Relaxed structures: NbPd2

In NbPd2, every Pd atom was replaced by Ni or Zn. Each began in the structure of NbPd2, and the atoms and the lattice relaxed within its symmetry.

NbPd2 (Immm), relaxed in rev-vdW-DF2 (VASP):
{"group": "Immm", "cell": {"a": 2.83, "b": 3.943, "c": 8.418}, "sites": [["Nb", "2a", 0, 0, 0], ["Pd", "4i", 0, 0, 0.3335]]}

NbPd2 (Immm), relaxed in HSE03 (our DFT code):
{"group": "Immm", "cell": {"a": 2.83, "b": 3.911, "c": 8.393}, "sites": [["Nb", "2a", 0, 0, 0], ["Pd", "4i", 0, 0, 0.3339]]}

NbNi2 (Immm), relaxed in TM (VASP):
{"group": "Immm", "cell": {"a": 2.756, "b": 3.515, "c": 7.876}, "sites": [["Nb", "2a", 0, 0, 0], ["Ni", "4i", 0, 0, 0.3282]]}

NbZn2 (I4/mmm), relaxed in PBEsol (our DFT code):
{"group": "I4/mmm", "cell": {"a": 2.832, "c": 11.09}, "sites": [["Nb", "2a", 0, 0, 0], ["Zn", "4e", 0, 0, 0.3248]]}

NbZn2 (I4/mmm), relaxed in rev-vdW-DF2 (VASP):
{"group": "I4/mmm", "cell": {"a": 2.865, "c": 11.196}, "sites": [["Nb", "2a", 0, 0, 0], ["Zn", "4e", 0, 0, 0.3254]]}

NbZn2 (I4/mmm), relaxed in r2SCAN+rVV10 (our DFT code):
{"group": "I4/mmm", "cell": {"a": 2.856, "c": 11.006}, "sites": [["Nb", "2a", 0, 0, 0], ["Zn", "4e", 0, 0, 0.3237]]}

NbZn2 (I4/mmm), relaxed in HSE06 (our DFT code):
{"group": "I4/mmm", "cell": {"a": 2.865, "c": 11.262}, "sites": [["Nb", "2a", 0, 0, 0], ["Zn", "4e", 0, 0, 0.3265]]}

NbZn2 (I4/mmm), relaxed in HSE03 (our DFT code):
{"group": "I4/mmm", "cell": {"a": 2.866, "c": 11.289}, "sites": [["Nb", "2a", 0, 0, 0], ["Zn", "4e", 0, 0, 0.3266]]}

NbZn2 (Immm), held on the lattice of NbPd2, relaxed in r2SCAN (our DFT code):
{"group": "Immm", "cell": {"a": 2.827, "b": 3.928, "c": 8.414}, "sites": [["Nb", "2a", 0, 0, 0], ["Zn", "4i", 0, 0, 0.3274]]}

NbZn2 (Immm), held on the lattice of NbPd2, relaxed in PBEsol (our DFT code):
{"group": "Immm", "cell": {"a": 2.801, "b": 3.914, "c": 8.349}, "sites": [["Nb", "2a", 0, 0, 0], ["Zn", "4i", 0, 0, 0.3282]]}

NbZn2 (Immm), held on the lattice of NbPd2, relaxed in r2SCAN+rVV10 (our DFT code):
{"group": "Immm", "cell": {"a": 2.814, "b": 3.919, "c": 8.383}, "sites": [["Nb", "2a", 0, 0, 0], ["Zn", "4i", 0, 0, 0.3273]]}

NbZn2 (Immm), held on the lattice of NbPd2, relaxed in HSE06 (our DFT code):
{"group": "Immm", "cell": {"a": 2.83, "b": 3.904, "c": 8.391}, "sites": [["Nb", "2a", 0, 0, 0], ["Zn", "4i", 0, 0, 0.3279]]}

NbZn2 (Immm), held on the lattice of NbPd2, relaxed in HSE03 (our DFT code):
{"group": "Immm", "cell": {"a": 2.829, "b": 3.912, "c": 8.393}, "sites": [["Nb", "2a", 0, 0, 0], ["Zn", "4i", 0, 0, 0.3281]]}
